Relaxed structures: In2ScAlN4

A uniaxial stress strained In2ScAlN4 along [100]. Positive strain is tensile. Indices refer to the conventional cell of the ordered crystal (Cm). The atoms and the rest of the lattice relaxed, so that the only stress is the imposed one.

In2ScAlN4 (Cm), relaxed in r2SCAN (VASP):
{"group": "Cm", "cell": {"a": 12.461, "b": 3.412, "c": 5.923, "beta": 117.78}, "sites": [["Al", "2a", 0.2508, 0.5, 0.086], ["In", "2a", 0.2509, 0, 0.5815], ["In", "2a", 0.4942, 0, 0.1629], ["N", "2a", 0.1911, 0.5, 0.3306], ["N", "2a", 0.1998, 0, 0.8917], ["N", "2a", 0.4239, 0.5, 0.2685], ["N", "2a", 0.4448, 0, 0.7686], ["Sc", "2a", 0.0045, 0, 0.6701]]}

In2ScAlN4 (Cm), relaxed in AM05 (VASP):
{"group": "Cm", "cell": {"a": 12.423, "b": 3.405, "c": 5.903, "beta": 117.76}, "sites": [["Al", "2a", 0.2503, 0.5, 0.0846], ["In", "2a", 0.2512, 0, 0.5819], ["In", "2a", 0.4944, 0, 0.1636], ["N", "2a", 0.191, 0.5, 0.3318], ["N", "2a", 0.199, 0, 0.8898], ["N", "2a", 0.4243, 0.5, 0.2694], ["N", "2a", 0.4454, 0, 0.7689], ["Sc", "2a", 0.0045, 0, 0.67]]}

In2ScAlN4 (Cm), relaxed in r2SCAN+rVV10 (VASP):
{"group": "Cm", "cell": {"a": 12.435, "b": 3.405, "c": 5.911, "beta": 117.77}, "sites": [["Al", "2a", 0.2505, 0.5, 0.0857], ["In", "2a", 0.251, 0, 0.5817], ["In", "2a", 0.4943, 0, 0.1632], ["N", "2a", 0.1911, 0.5, 0.3308], ["N", "2a", 0.1998, 0, 0.8918], ["N", "2a", 0.4238, 0.5, 0.2683], ["N", "2a", 0.445, 0, 0.7688], ["Sc", "2a", 0.0046, 0, 0.6698]]}

In2ScAlN4 (Cm), relaxed in WC (SIESTA):
{"group": "Cm", "cell": {"a": 12.478, "b": 3.42, "c": 5.929, "beta": 117.8}, "sites": [["Al", "2a", 0.2501, 0.5, 0.0838], ["In", "2a", 0.2515, 0, 0.5813], ["In", "2a", 0.4938, 0, 0.1637], ["N", "2a", 0.1906, 0.5, 0.3307], ["N", "2a", 0.1985, 0, 0.8891], ["N", "2a", 0.4241, 0.5, 0.2721], ["N", "2a", 0.4465, 0, 0.7683], ["Sc", "2a", 0.0049, 0, 0.6709]]}

In2ScAlN4 (Cm), -2% uniaxial strain along [100], relaxed in r2SCAN (VASP):
{"group": "Cm", "cell": {"a": 12.212, "b": 3.431, "c": 5.925, "beta": 117.08}, "sites": [["Al", "2a", 0.2505, 0.5, 0.0862], ["In", "2a", 0.2498, 0, 0.5793], ["In", "2a", 0.4927, 0, 0.1599], ["N", "2a", 0.1916, 0.5, 0.3334], ["N", "2a", 0.2006, 0, 0.8945], ["N", "2a", 0.4248, 0.5, 0.2694], ["N", "2a", 0.4459, 0, 0.7691], ["Sc", "2a", 0.0041, 0, 0.6684]]}

In2ScAlN4 (Cm), -2% uniaxial strain along [100], relaxed in PBE (Quantum ESPRESSO):
{"group": "Cm", "cell": {"a": 12.311, "b": 3.453, "c": 5.966, "beta": 117.11}, "sites": [["Al", "2a", 0.2499, 0, 0.9149], ["In", "2a", 0.0071, 0.5, 0.8394], ["In", "2a", 0.2497, 0.5, 0.4201], ["N", "2a", 0.0532, 0.5, 0.2313], ["N", "2a", 0.0753, 0, 0.729], ["N", "2a", 0.3006, 0.5, 0.1071], ["N", "2a", 0.3084, 0, 0.6668], ["Sc", "2a", 0.4959, 0.5, 0.3314]]}

In2ScAlN4 (Cm), -2% uniaxial strain along [100], relaxed in AM05 (VASP):
{"group": "Cm", "cell": {"a": 12.175, "b": 3.424, "c": 5.906, "beta": 117.07}, "sites": [["Al", "2a", 0.2498, 0.5, 0.0844], ["In", "2a", 0.2502, 0, 0.5797], ["In", "2a", 0.4929, 0, 0.1608], ["N", "2a", 0.1916, 0.5, 0.3346], ["N", "2a", 0.1998, 0, 0.8923], ["N", "2a", 0.4251, 0.5, 0.2702], ["N", "2a", 0.4466, 0, 0.7697], ["Sc", "2a", 0.004, 0, 0.6682]]}

In2ScAlN4 (Cm), -2% uniaxial strain along [100], relaxed in r2SCAN+rVV10 (VASP):
{"group": "Cm", "cell": {"a": 12.187, "b": 3.424, "c": 5.912, "beta": 117.05}, "sites": [["Al", "2a", 0.2502, 0.5, 0.0857], ["In", "2a", 0.25, 0, 0.5796], ["In", "2a", 0.4928, 0, 0.1602], ["N", "2a", 0.1916, 0.5, 0.3337], ["N", "2a", 0.2006, 0, 0.8945], ["N", "2a", 0.4246, 0.5, 0.269], ["N", "2a", 0.4461, 0, 0.7693], ["Sc", "2a", 0.0042, 0, 0.6679]]}

In2ScAlN4 (Cm), -2% uniaxial strain along [100], relaxed in WC (SIESTA):
{"group": "Cm", "cell": {"a": 12.229, "b": 3.44, "c": 5.932, "beta": 117.1}, "sites": [["Al", "2a", 0.2496, 0.5, 0.0835], ["In", "2a", 0.2505, 0, 0.5787], ["In", "2a", 0.4922, 0, 0.1609], ["N", "2a", 0.1911, 0.5, 0.3334], ["N", "2a", 0.1994, 0, 0.8918], ["N", "2a", 0.4249, 0.5, 0.2732], ["N", "2a", 0.4477, 0, 0.7692], ["Sc", "2a", 0.0045, 0, 0.6693]]}

In2ScAlN4 (Cm), -1% uniaxial strain along [100], relaxed in r2SCAN (VASP):
{"group": "Cm", "cell": {"a": 12.337, "b": 3.421, "c": 5.924, "beta": 117.42}, "sites": [["Al", "2a", 0.2506, 0.5, 0.0861], ["In", "2a", 0.2504, 0, 0.5804], ["In", "2a", 0.4935, 0, 0.1614], ["N", "2a", 0.1913, 0.5, 0.332], ["N", "2a", 0.2002, 0, 0.8931], ["N", "2a", 0.4243, 0.5, 0.2689], ["N", "2a", 0.4454, 0, 0.7689], ["Sc", "2a", 0.0043, 0, 0.6692]]}

In2ScAlN4 (Cm), -1% uniaxial strain along [100], relaxed in PBE (Quantum ESPRESSO):
{"group": "Cm", "cell": {"a": 12.437, "b": 3.443, "c": 5.966, "beta": 117.46}, "sites": [["Al", "2a", 0.2497, 0, 0.9149], ["In", "2a", 0.0063, 0.5, 0.838], ["In", "2a", 0.2492, 0.5, 0.419], ["N", "2a", 0.0537, 0.5, 0.2316], ["N", "2a", 0.0757, 0, 0.7294], ["N", "2a", 0.301, 0.5, 0.1084], ["N", "2a", 0.3086, 0, 0.6681], ["Sc", "2a", 0.4957, 0.5, 0.3306]]}

In2ScAlN4 (Cm), -1% uniaxial strain along [100], relaxed in AM05 (VASP):
{"group": "Cm", "cell": {"a": 12.299, "b": 3.414, "c": 5.905, "beta": 117.41}, "sites": [["Al", "2a", 0.2501, 0.5, 0.0845], ["In", "2a", 0.2507, 0, 0.5809], ["In", "2a", 0.4937, 0, 0.1622], ["N", "2a", 0.1913, 0.5, 0.3332], ["N", "2a", 0.1994, 0, 0.891], ["N", "2a", 0.4247, 0.5, 0.2698], ["N", "2a", 0.446, 0, 0.7693], ["Sc", "2a", 0.0042, 0, 0.6691]]}

In2ScAlN4 (Cm), -1% uniaxial strain along [100], relaxed in r2SCAN+rVV10 (VASP):
{"group": "Cm", "cell": {"a": 12.311, "b": 3.414, "c": 5.912, "beta": 117.4}, "sites": [["Al", "2a", 0.2504, 0.5, 0.0857], ["In", "2a", 0.2505, 0, 0.5807], ["In", "2a", 0.4936, 0, 0.1617], ["N", "2a", 0.1913, 0.5, 0.3322], ["N", "2a", 0.2002, 0, 0.8932], ["N", "2a", 0.4241, 0.5, 0.2687], ["N", "2a", 0.4455, 0, 0.769], ["Sc", "2a", 0.0044, 0, 0.6688]]}

In2ScAlN4 (Cm), -1% uniaxial strain along [100], relaxed in WC (SIESTA):
{"group": "Cm", "cell": {"a": 12.354, "b": 3.43, "c": 5.931, "beta": 117.44}, "sites": [["Al", "2a", 0.2501, 0, 0.9163], ["In", "2a", 0.0069, 0.5, 0.8377], ["In", "2a", 0.249, 0.5, 0.42], ["N", "2a", 0.0529, 0.5, 0.2312], ["N", "2a", 0.0755, 0, 0.7273], ["N", "2a", 0.3011, 0.5, 0.1096], ["N", "2a", 0.3091, 0, 0.668], ["Sc", "2a", 0.4953, 0.5, 0.3299]]}

In2ScAlN4 (Cm), +1% uniaxial strain along [100], relaxed in r2SCAN (VASP):
{"group": "Cm", "cell": {"a": 12.57, "b": 3.404, "c": 5.922, "beta": 118.02}, "sites": [["Al", "2a", 0.2509, 0.5, 0.4159], ["In", "2a", 0.2513, 0, 0.9202], ["In", "2a", 0.4948, 0, 0.8254], ["N", "2a", 0.1908, 0.5, 0.0523], ["N", "2a", 0.1995, 0, 0.5086], ["N", "2a", 0.4236, 0.5, 0.579], ["N", "2a", 0.4443, 0, 0.1204], ["Sc", "2a", 0.0047, 0, 0.3383]]}

In2ScAlN4 (Cm), +1% uniaxial strain along [100], relaxed in PBE (Quantum ESPRESSO):
{"group": "Cm", "cell": {"a": 12.66, "b": 3.426, "c": 5.964, "beta": 117.95}, "sites": [["Al", "2a", 0.2506, 0.5, 0.4162], ["In", "2a", 0.2518, 0, 0.9204], ["In", "2a", 0.495, 0, 0.8253], ["N", "2a", 0.1909, 0.5, 0.0525], ["N", "2a", 0.1983, 0, 0.5075], ["N", "2a", 0.4235, 0.5, 0.5772], ["N", "2a", 0.4453, 0, 0.1229], ["Sc", "2a", 0.0046, 0, 0.3381]]}

In2ScAlN4 (Cm), +1% uniaxial strain along [100], relaxed in AM05 (VASP):
{"group": "Cm", "cell": {"a": 12.534, "b": 3.397, "c": 5.901, "beta": 118.01}, "sites": [["Al", "2a", 0.2505, 0.5, 0.4163], ["In", "2a", 0.2516, 0, 0.9203], ["In", "2a", 0.4951, 0, 0.8251], ["N", "2a", 0.1907, 0.5, 0.051], ["N", "2a", 0.1987, 0, 0.5089], ["N", "2a", 0.424, 0.5, 0.5789], ["N", "2a", 0.4449, 0, 0.1213], ["Sc", "2a", 0.0046, 0, 0.3383]]}

In2ScAlN4 (Cm), +1% uniaxial strain along [100], relaxed in r2SCAN+rVV10 (VASP):
{"group": "Cm", "cell": {"a": 12.545, "b": 3.397, "c": 5.909, "beta": 118.02}, "sites": [["Al", "2a", 0.2507, 0.5, 0.4158], ["In", "2a", 0.2515, 0, 0.9201], ["In", "2a", 0.495, 0, 0.8253], ["N", "2a", 0.1908, 0.5, 0.0522], ["N", "2a", 0.1995, 0, 0.5085], ["N", "2a", 0.4234, 0.5, 0.5789], ["N", "2a", 0.4445, 0, 0.1205], ["Sc", "2a", 0.0047, 0, 0.3386]]}

In2ScAlN4 (Cm), +1% uniaxial strain along [100], relaxed in WC (SIESTA):
{"group": "Cm", "cell": {"a": 12.582, "b": 3.411, "c": 5.927, "beta": 117.99}, "sites": [["Al", "2a", 0.2503, 0.5, 0.4167], ["In", "2a", 0.2519, 0, 0.9215], ["In", "2a", 0.4946, 0, 0.8239], ["N", "2a", 0.1904, 0.5, 0.0514], ["N", "2a", 0.1981, 0, 0.5084], ["N", "2a", 0.4238, 0.5, 0.576], ["N", "2a", 0.4459, 0, 0.1239], ["Sc", "2a", 0.005, 0, 0.3382]]}

In2ScAlN4 (Cm), +2% uniaxial strain along [100], relaxed in r2SCAN (VASP):
{"group": "Cm", "cell": {"a": 12.568, "b": 3.396, "c": 5.92, "beta": 117.32}, "sites": [["Al", "2a", 0.2511, 0.5, 0.4163], ["In", "2a", 0.2517, 0, 0.9202], ["In", "2a", 0.4955, 0, 0.8252], ["N", "2a", 0.1905, 0.5, 0.0532], ["N", "2a", 0.1992, 0, 0.5093], ["N", "2a", 0.4233, 0.5, 0.5787], ["N", "2a", 0.4438, 0, 0.1198], ["Sc", "2a", 0.0049, 0, 0.3375]]}

In2ScAlN4 (Cm), +2% uniaxial strain along [100], relaxed in PBE (Quantum ESPRESSO):
{"group": "Cm", "cell": {"a": 12.659, "b": 3.419, "c": 5.962, "beta": 117.25}, "sites": [["Al", "2a", 0.2507, 0.5, 0.4165], ["In", "2a", 0.2522, 0, 0.9203], ["In", "2a", 0.4956, 0, 0.8251], ["N", "2a", 0.1906, 0.5, 0.0532], ["N", "2a", 0.198, 0, 0.5081], ["N", "2a", 0.4232, 0.5, 0.577], ["N", "2a", 0.4448, 0, 0.1223], ["Sc", "2a", 0.0048, 0, 0.3374]]}

In2ScAlN4 (Cm), +2% uniaxial strain along [100], relaxed in AM05 (VASP):
{"group": "Cm", "cell": {"a": 12.532, "b": 3.389, "c": 5.899, "beta": 117.31}, "sites": [["Al", "2a", 0.2507, 0.5, 0.4166], ["In", "2a", 0.2521, 0, 0.9202], ["In", "2a", 0.4957, 0, 0.8249], ["N", "2a", 0.1904, 0.5, 0.0517], ["N", "2a", 0.1984, 0, 0.5095], ["N", "2a", 0.4237, 0.5, 0.5787], ["N", "2a", 0.4443, 0, 0.1207], ["Sc", "2a", 0.0048, 0, 0.3376]]}

In2ScAlN4 (Cm), +2% uniaxial strain along [100], relaxed in r2SCAN+rVV10 (VASP):
{"group": "Cm", "cell": {"a": 12.542, "b": 3.389, "c": 5.907, "beta": 117.31}, "sites": [["Al", "2a", 0.251, 0.5, 0.4163], ["In", "2a", 0.2518, 0, 0.9202], ["In", "2a", 0.4955, 0, 0.825], ["N", "2a", 0.1904, 0.5, 0.0531], ["N", "2a", 0.1993, 0, 0.5094], ["N", "2a", 0.4232, 0.5, 0.5785], ["N", "2a", 0.4438, 0, 0.1198], ["Sc", "2a", 0.005, 0, 0.3378]]}

In2ScAlN4 (Cm), +2% uniaxial strain along [100], relaxed in WC (SIESTA):
{"group": "Cm", "cell": {"a": 12.581, "b": 3.403, "c": 5.925, "beta": 117.28}, "sites": [["Al", "2a", 0.2505, 0.5, 0.417], ["In", "2a", 0.2524, 0, 0.9212], ["In", "2a", 0.4953, 0, 0.8239], ["N", "2a", 0.1901, 0.5, 0.0521], ["N", "2a", 0.1977, 0, 0.5089], ["N", "2a", 0.4235, 0.5, 0.5759], ["N", "2a", 0.4453, 0, 0.1234], ["Sc", "2a", 0.0052, 0, 0.3376]]}

In2ScAlN4 (Cm), +2% uniaxial strain along [100], other dimensions held, relaxed in r2SCAN (VASP):
{"group": "Cm", "cell": {"a": 12.648, "b": 3.412, "c": 5.949, "beta": 117.72}, "sites": [["Al", "2a", 0.2512, 0.5, 0.416], ["In", "2a", 0.2516, 0, 0.9204], ["In", "2a", 0.4952, 0, 0.8257], ["N", "2a", 0.1906, 0.5, 0.0526], ["N", "2a", 0.1992, 0, 0.5087], ["N", "2a", 0.4235, 0.5, 0.5788], ["N", "2a", 0.444, 0, 0.12], ["Sc", "2a", 0.0047, 0, 0.3379]]}

In2ScAlN4 (Cm), +2% uniaxial strain along [100], other dimensions held, relaxed in PBE (Quantum ESPRESSO):
{"group": "Cm", "cell": {"a": 12.738, "b": 3.434, "c": 5.991, "beta": 117.65}, "sites": [["Al", "2a", 0.2509, 0.5, 0.4163], ["In", "2a", 0.2521, 0, 0.9205], ["In", "2a", 0.4953, 0, 0.8256], ["N", "2a", 0.1908, 0.5, 0.0527], ["N", "2a", 0.198, 0, 0.5076], ["N", "2a", 0.4234, 0.5, 0.577], ["N", "2a", 0.445, 0, 0.1225], ["Sc", "2a", 0.0046, 0, 0.3377]]}

In2ScAlN4 (Cm), +2% uniaxial strain along [100], other dimensions held, relaxed in AM05 (VASP):
{"group": "Cm", "cell": {"a": 12.611, "b": 3.405, "c": 5.929, "beta": 117.71}, "sites": [["Al", "2a", 0.2508, 0.5, 0.4164], ["In", "2a", 0.2519, 0, 0.9204], ["In", "2a", 0.4954, 0, 0.8255], ["N", "2a", 0.1905, 0.5, 0.0512], ["N", "2a", 0.1983, 0, 0.509], ["N", "2a", 0.4239, 0.5, 0.5787], ["N", "2a", 0.4445, 0, 0.1208], ["Sc", "2a", 0.0047, 0, 0.3379]]}

In2ScAlN4 (Cm), +2% uniaxial strain along [100], other dimensions held, relaxed in r2SCAN+rVV10 (VASP):
{"group": "Cm", "cell": {"a": 12.623, "b": 3.405, "c": 5.937, "beta": 117.72}, "sites": [["Al", "2a", 0.2511, 0.5, 0.4161], ["In", "2a", 0.2516, 0, 0.9204], ["In", "2a", 0.4952, 0, 0.8256], ["N", "2a", 0.1906, 0.5, 0.0525], ["N", "2a", 0.1993, 0, 0.5088], ["N", "2a", 0.4234, 0.5, 0.5785], ["N", "2a", 0.444, 0, 0.12], ["Sc", "2a", 0.0049, 0, 0.3382]]}

In2ScAlN4 (Cm), +2% uniaxial strain along [100], other dimensions held, relaxed in WC (SIESTA):
{"group": "Cm", "cell": {"a": 12.66, "b": 3.42, "c": 5.955, "beta": 117.69}, "sites": [["Al", "2a", 0.2506, 0.5, 0.4168], ["In", "2a", 0.2523, 0, 0.9214], ["In", "2a", 0.495, 0, 0.8244], ["N", "2a", 0.1903, 0.5, 0.0515], ["N", "2a", 0.1977, 0, 0.5083], ["N", "2a", 0.4237, 0.5, 0.5759], ["N", "2a", 0.4455, 0, 0.1237], ["Sc", "2a", 0.005, 0, 0.3379]]}
